Computed properties of LaPtZn (P63/mmc)

This crystal was derived from BaPtZn (P63/mmc) by replacing Ba by La.

Method
We optimised the atoms and lattice with plane-wave r2SCAN in our DFT code, keeping the symmetry. For comparison we relaxed it with the hybrid HSE06 (our DFT code).

Computing times, on virtual CPUs of a shared AMD EPYC server
Method | k-points | One run
r2SCAN (our DFT code) | 10×10×5 | 48 s on 1 CPU
HSE06 (our DFT code) | 8×8×4 | 72 s on 4 CPUs
HSE12 (our DFT code) | 8×8×4 | 56 s on 4 CPUs
One run is the wall time to compute the 6-atom cell from scratch, at fixed geometry with those k-points, plus any analysis of its bands, orbitals and charges, which differs between methods.

A machine-learned potential finds that this structure, once disturbed, distorts and gains at least 29 meV per atom. The plasma energy is the unscreened one, from the bands' slopes on the Fermi surface, which was sampled on a fine grid of its own, and not on the k-mesh. It is not the plasmon's energy, which is shifted by transitions between bands. Among metals that have been measured, Drude fits to optical data mostly come within 10% of such values for simple and noble metals. They are up to about 40% lower for transition metals and their compounds, and lower still for strongly correlated ones. The mean over directions is a root mean square. Spin-orbit coupling can matter with Pt: in tests on metals with 5d elements, it lowered the plasma energy by 5% typically and 17% at most. The product ρλ of resistivity and mean free path follows from the Fermi surface alone, which was sampled on a fine grid of its own, and not on the k-mesh. It assumes one mean free path λ for all electrons, and gives neither ρ nor λ by itself. The smaller it is, the less resistivity a thin film's or wire's surfaces add. As a guide to real films it is rough: among metals that have been measured, fits to resistivity against thickness match it for some, and are larger for most, at times tenfold. The mean over directions is a harmonic one. Spin-orbit coupling can matter with Pt: in tests on W and Pt, it raised ρλ by 10 to 25%. HSE06 tends to make a metal's bands too wide and its moments too large, so a GGA is often nearer to measurement.

Properties
Property | Method and value
Formation energy (eV/atom) | r2SCAN gives −0.960, HSE06 gives −0.964
Volume per atom (Å³) | r2SCAN gives 22.37, HSE06 gives 22.47
Drude plasma energy (mean over directions), in eV | r2SCAN gives 4.98
Resistivity times mean free path, ρλ (mean over directions), in 10⁻¹⁶ Ω m² | r2SCAN gives 12.3

It has no band gap in r2SCAN. It has none in HSE06 or HSE12 either. SCAN in the program GPAW has no result, as it didn't converge within the allowed steps.

Stability
At 0 K, r2SCAN finds no imaginary vibration at the zone centre, though the machine-learned potential SevenNet-l3i5 finds it unstable, with imaginary vibration in a supercell of 48 atoms (down to 31i cm⁻¹).

Structure
The crystal is hexagonal (P63/mmc). Its primitive cell in fractional coordinates:
a, b, c = 4.448, 4.448, 7.835 Å; α, β, γ = 90°, 90°, 120°
Zn 0.3333 0.6667 0.75
Zn 0.6667 0.3333 0.25
La 0 0 0
La 0 0 0.5
Pt 0.3333 0.6667 0.25
Pt 0.6667 0.3333 0.75